Relaxed structures: HfNbN2

Films of HfNbN2 with (11-20) faces were cut to different thicknesses. Each has the bulk's composition, and bare surfaces. The in-plane lattice was held at the bulk's, and all atoms relaxed.

The (11-20) surface of HfNbN2 (P-6m2), 4.6 Å film, relaxed in PBE (Quantum ESPRESSO):
12
Lattice="5.5606 0 0 0 5.2881 0 0 0 16.0492" pbc="T T F"
Hf 0 1.154 6.545
N 1.422 2.65 6.58
N 4.139 2.65 6.58
Nb 2.78 4.094 6.654
N 1.383 0.045 8.025
N 4.177 0.045 8.025
Nb 2.78 1.621 8.025
Hf 0 3.636 8.025
Nb 2.78 4.094 9.395
Hf 0 1.154 9.504
N 1.422 2.65 9.469
N 4.139 2.65 9.469

The (11-20) surface of HfNbN2 (P-6m2), 6.1 Å film, relaxed in PBE (Quantum ESPRESSO):
16
Lattice="5.5606 0 0 0 5.2881 0 0 0 17.5738" pbc="T T F"
Hf 0 1.136 6.528
N 1.434 2.638 6.595
N 4.127 2.638 6.595
Nb 2.78 4.133 6.631
N 1.42 0.012 7.946
N 4.141 0.012 7.946
Nb 2.78 1.691 8.02
Hf 0 3.605 7.981
Hf 0 0.961 9.592
N 1.42 2.656 9.627
N 4.141 2.656 9.627
Nb 2.78 4.335 9.554
Nb 2.78 1.489 10.943
Hf 0 3.78 11.045
N 1.434 5.282 10.979
N 4.127 5.282 10.979

The (11-20) surface of HfNbN2 (P-6m2), 7.6 Å film, relaxed in PBE (Quantum ESPRESSO):
20
Lattice="5.5606 0 0 0 5.2881 0 0 0 19.0983" pbc="T T F"
Hf 0 1.131 6.505
N 1.442 2.629 6.59
N 4.119 2.629 6.59
Nb 2.78 4.152 6.621
Hf 0 3.584 7.946
N 1.422 0.002 7.972
N 4.139 0.002 7.972
Nb 2.78 1.697 8.036
Hf 0 0.966 9.549
N 1.427 2.651 9.549
N 4.134 2.651 9.549
Nb 2.78 4.384 9.549
N 1.422 0.002 11.126
N 4.139 0.002 11.126
Nb 2.78 1.697 11.063
Hf 0 3.584 11.152
N 1.442 2.629 12.508
N 4.119 2.629 12.508
Nb 2.78 4.152 12.477
Hf 0 1.131 12.594

The (11-20) surface of HfNbN2 (P-6m2), 9.1 Å film, relaxed in PBE (Quantum ESPRESSO):
24
Lattice="5.5606 0 0 0 5.2881 0 0 0 20.6229" pbc="T T F"
Hf 0 1.137 6.49
N 1.44 2.633 6.579
N 4.121 2.633 6.579
Nb 2.78 4.159 6.634
Hf 0 3.574 7.945
N 1.419 0 7.971
N 4.141 0 7.971
Nb 2.78 1.703 8.029
Hf 0 0.928 9.51
N 1.425 2.642 9.567
N 4.135 2.642 9.567
Nb 2.78 4.39 9.562
Nb 2.78 1.746 11.061
Hf 0 3.572 11.113
N 1.425 5.286 11.056
N 4.135 5.286 11.056
Nb 2.78 4.347 12.594
Hf 0 0.93 12.678
N 1.419 2.644 12.652
N 4.141 2.644 12.652
Nb 2.78 1.515 13.989
N 1.44 5.278 14.043
N 4.121 5.278 14.043
Hf 0 3.781 14.133
